Hexagonal TiNiSi from first principles

The starting structure is a calculated one from the Open Quantum Materials Database.

PBEsol: plane-wave DFT, gave the structure
HSE06: hybrid DFT, relaxed for itself

Computing times, on virtual CPUs of a shared AMD EPYC server
Method | k-points | One run
PBEsol | 11×11×6 | 26 s on 1 CPU
r2SCAN | 11×11×6 | 30 s on 1 CPU
HSE06 | 9×9×5 | 40 s on 4 CPUs
PBEsol+DMFT (w2dynamics) | 16×16×8 | not given
One run is the wall time to compute the 6-atom cell from scratch, at fixed geometry with those k-points, plus any analysis of its bands, orbitals and charges, which differs between methods. DMFT's k-points and times are for primitive cells, which can have fewer atoms, and one run covers its bands and all the iterations of its loop.

The properties listed below are for a state with no moment on Ni. The plasma energy is the unscreened one, from the bands' slopes on the Fermi surface, which was sampled on a fine grid of its own, and not on the k-mesh. It is not the plasmon's energy, which is shifted by transitions between bands. Among metals that have been measured, Drude fits to optical data mostly come within 10% of such values for simple and noble metals. They are up to about 40% lower for transition metals and their compounds, and lower still for strongly correlated ones. The mean over directions is a root mean square, and can be far from the value in any one direction: here the values in the basal plane and along c differ by a factor of up to 1.5. The product ρλ of resistivity and mean free path follows from the Fermi surface alone, which was sampled on a fine grid of its own, and not on the k-mesh. It assumes one mean free path λ for all electrons, and gives neither ρ nor λ by itself. The smaller it is, the less resistivity a thin film's or wire's surfaces add. As a guide to real films it is rough: among metals that have been measured, fits to resistivity against thickness match it for some, and are larger for most, at times tenfold. The mean over directions is a harmonic one. HSE06 tends to make a metal's bands too wide and its moments too large, so a GGA is often nearer to measurement.

The crystal is hexagonal (P63mc). Its primitive cell in POSCAR format:
TiNiSi
1.0
3.8998 0 0
-1.9499 3.3773 0
0 0 5.9506
Si Ti Ni
2 2 2
Direct
0.3333 0.6667 0.7673
0.6667 0.3333 0.2673
0 0 0.0012
0 0 0.5012
0.3333 0.6667 0.1747
0.6667 0.3333 0.6747

Method | Formation energy (eV/atom) | Volume per atom (Å³) | Drude plasma energy (mean over directions), in eV | Resistivity times mean free path, ρλ (mean over directions), in 10⁻¹⁶ Ω m²
PBEsol | −0.863 | 13.06 | 1.58 | 42.6
HSE06 | −0.850 | 13.15 | n/a | n/a

It has no band gap in PBEsol, and the states at the Fermi level are mainly Ti d and Ni d. It has none in HSE06 either. Dynamical mean-field theory (PBEsol+DMFT in w2dynamics; U = 8.5 eV and J = 0.93 eV on Ni d; U = 3.7 eV and J = 0.57 eV on Ti d) describes the paramagnet at 600 K. Such results depend on U and J. The paramagnet is a Fermi liquid. It has a mass enhancement of 1.2 and no large unscreened d moment.

A sample of this composition has been made, with a cell that fits Pnma (Landrum et al., 1998).

At 0 K, PBEsol finds no imaginary vibration in a supercell of 192 atoms.